Relaxed structures: ScO

In ScO, one O atom in 18 was replaced by N, F or Cl. All runs used one cell of 36 atoms, in which the atoms and the lattice relaxed.

ScO (P63/mmc), relaxed in r2SCAN (VASP):
{"group": "P6_3/mmc", "cell": {"a": 3.107, "c": 5.342}, "sites": [["O", "2a", 0, 0, 0], ["Sc", "2d", "1/3", "2/3", 0.75]]}

ScO (P63/mmc), relaxed in PBEsol (VASP):
{"group": "P6_3/mmc", "cell": {"a": 3.083, "c": 5.283}, "sites": [["O", "2a", 0, 0, 0], ["Sc", "2d", "1/3", "2/3", 0.75]]}

N substituting for O in ScO (P63/mmc), 1 in 18, relaxed in r2SCAN (VASP):
{"group": "R-3m", "cell": {"a": 9.325, "c": 16.034}, "sites": [["N", "3a", 0, 0, 0], ["O", "3b", 0, 0, 0.5], ["O", "6c", 0, 0, 0.1689], ["O", "6c", 0, 0, 0.3339], ["O", "18f", 0, 0.335, 0], ["O", "18g", 0, 0.3331, 0.5], ["Sc", "18h", 0.11, 0.2201, 0.9188], ["Sc", "18h", 0.1108, 0.5554, 0.9172], ["Sc", "18h", 0.1109, 0.2219, 0.5837]]}

N substituting for O in ScO (P63/mmc), 1 in 18, relaxed in PBEsol (VASP):
{"group": "R-3m", "cell": {"a": 9.254, "c": 15.86}, "sites": [["N", "3a", 0, 0, 0], ["O", "3b", 0, 0, 0.5], ["O", "6c", 0, 0, 0.1688], ["O", "6c", 0, 0, 0.3339], ["O", "18f", 0, 0.3348, 0], ["O", "18g", 0, 0.3329, 0.5], ["Sc", "18h", 0.11, 0.2201, 0.9184], ["Sc", "18h", 0.1108, 0.5554, 0.917], ["Sc", "18h", 0.111, 0.222, 0.5836]]}

F substituting for O in ScO (P63/mmc), 1 in 18, relaxed in r2SCAN (VASP):
{"group": "R-3m", "cell": {"a": 9.342, "c": 16.069}, "sites": [["F", "3a", 0, 0, 0], ["O", "3b", 0, 0, 0.5], ["O", "6c", 0, 0, 0.1638], ["O", "6c", 0, 0, 0.3326], ["O", "18f", 0, 0.3309, 0], ["O", "18g", 0, 0.3304, 0.5], ["Sc", "18h", 0.1041, 0.552, 0.5796], ["Sc", "18h", 0.1107, 0.2214, 0.2497], ["Sc", "18h", 0.1111, 0.2222, 0.5837]]}

F substituting for O in ScO (P63/mmc), 1 in 18, relaxed in PBEsol (VASP):
{"group": "R-3m", "cell": {"a": 9.272, "c": 15.884}, "sites": [["F", "3a", 0, 0, 0], ["O", "3b", 0, 0, 0.5], ["O", "6c", 0, 0, 0.1638], ["O", "6c", 0, 0, 0.3326], ["O", "18f", 0, 0.3311, 0], ["O", "18g", 0, 0.3309, 0.5], ["Sc", "18h", 0.1042, 0.5521, 0.5798], ["Sc", "18h", 0.1108, 0.2217, 0.2498], ["Sc", "18h", 0.1111, 0.2221, 0.5836]]}

Cl substituting for O in ScO (P63/mmc), 1 in 18, relaxed in r2SCAN (VASP):
{"group": "R-3m", "cell": {"a": 9.414, "c": 16.206}, "sites": [["Cl", "3a", 0, 0, 0], ["O", "3b", 0, 0, 0.5], ["O", "6c", 0, 0, 0.1684], ["O", "6c", 0, 0, 0.3341], ["O", "18f", 0, 0.3351, 0], ["O", "18g", 0, 0.3259, 0.5], ["Sc", "18h", 0.0958, 0.5479, 0.5773], ["Sc", "18h", 0.1097, 0.2194, 0.2502], ["Sc", "18h", 0.1109, 0.2217, 0.5837]]}

Cl substituting for O in ScO (P63/mmc), 1 in 18, relaxed in PBEsol (VASP):
{"group": "R-3m", "cell": {"a": 9.338, "c": 16.026}, "sites": [["Cl", "3a", 0, 0, 0], ["O", "3b", 0, 0, 0.5], ["O", "6c", 0, 0, 0.1686], ["O", "6c", 0, 0, 0.334], ["O", "18f", 0, 0.3349, 0], ["O", "18g", 0, 0.327, 0.5], ["Sc", "18h", 0.0965, 0.5482, 0.5776], ["Sc", "18h", 0.1101, 0.2202, 0.2504], ["Sc", "18h", 0.1109, 0.2217, 0.5836]]}
